Relaxed structures: EuNi2As2

In EuNi2As2, every Eu atom was replaced by Ca, Rb, Sr or Ba. Each began in the structure of EuNi2As2, and the atoms and the lattice relaxed within its symmetry.

EuNi2As2 (I4/mmm), spin-polarized, relaxed in SCAN (VASP):
{"group": "I4/mmm", "cell": {"a": 4.053, "c": 9.98}, "sites": [["As", "4e", 0, 0, 0.3649], ["Eu", "2a", 0, 0, 0], ["Ni", "4d", 0, 0.5, 0.25]]}

CaNi2As2 (I4/mmm), relaxed in PBE (VASP):
{"group": "I4/mmm", "cell": {"a": 4.103, "c": 10.009}, "sites": [["As", "4e", 0, 0, 0.3679], ["Ca", "2a", 0, 0, 0], ["Ni", "4d", 0, 0.5, 0.25]]}

CaNi2As2 (I4/mmm), relaxed in SCAN (VASP):
{"group": "I4/mmm", "cell": {"a": 4.045, "c": 9.871}, "sites": [["As", "4e", 0, 0, 0.3659], ["Ca", "2a", 0, 0, 0], ["Ni", "4d", 0, 0.5, 0.25]]}

RbNi2As2 (I4/mmm), unstable to distortion according to a learned potential, relaxed in SCAN (VASP):
{"group": "I4/mmm", "cell": {"a": 4.004, "c": 13.205}, "sites": [["As", "4e", 0, 0, 0.3347], ["Ni", "4d", 0, 0.5, 0.25], ["Rb", "2a", 0, 0, 0]]}

SrNi2As2 (I4/mmm), relaxed in SCAN (VASP):
{"group": "I4/mmm", "cell": {"a": 4.087, "c": 10.64}, "sites": [["As", "4e", 0, 0, 0.3549], ["Ni", "4d", 0, 0.5, 0.25], ["Sr", "2a", 0, 0, 0]]}

BaNi2As2 (I4/mmm), unstable to distortion according to a learned potential, relaxed in PBE (VASP):
{"group": "I4/mmm", "cell": {"a": 4.139, "c": 11.888}, "sites": [["As", "4e", 0, 0, 0.3464], ["Ba", "2a", 0, 0, 0], ["Ni", "4d", 0, 0.5, 0.25]]}

BaNi2As2 (I4/mmm), unstable to distortion according to a learned potential, relaxed in SCAN (VASP):
{"group": "I4/mmm", "cell": {"a": 4.08, "c": 11.906}, "sites": [["As", "4e", 0, 0, 0.3427], ["Ba", "2a", 0, 0, 0], ["Ni", "4d", 0, 0.5, 0.25]]}

CaNi2As2 (I4/mmm), held on the lattice of EuNi2As2, relaxed in PBE (VASP):
{"group": "I4/mmm", "cell": {"a": 4.11, "c": 10.14}, "sites": [["As", "4e", 0, 0, 0.3672], ["Ca", "2a", 0, 0, 0], ["Ni", "4d", 0, 0.5, 0.25]]}

CaNi2As2 (I4/mmm), held on the lattice of EuNi2As2, relaxed in SCAN (VASP):
{"group": "I4/mmm", "cell": {"a": 4.054, "c": 9.98}, "sites": [["As", "4e", 0, 0, 0.3651], ["Ca", "2a", 0, 0, 0], ["Ni", "4d", 0, 0.5, 0.25]]}
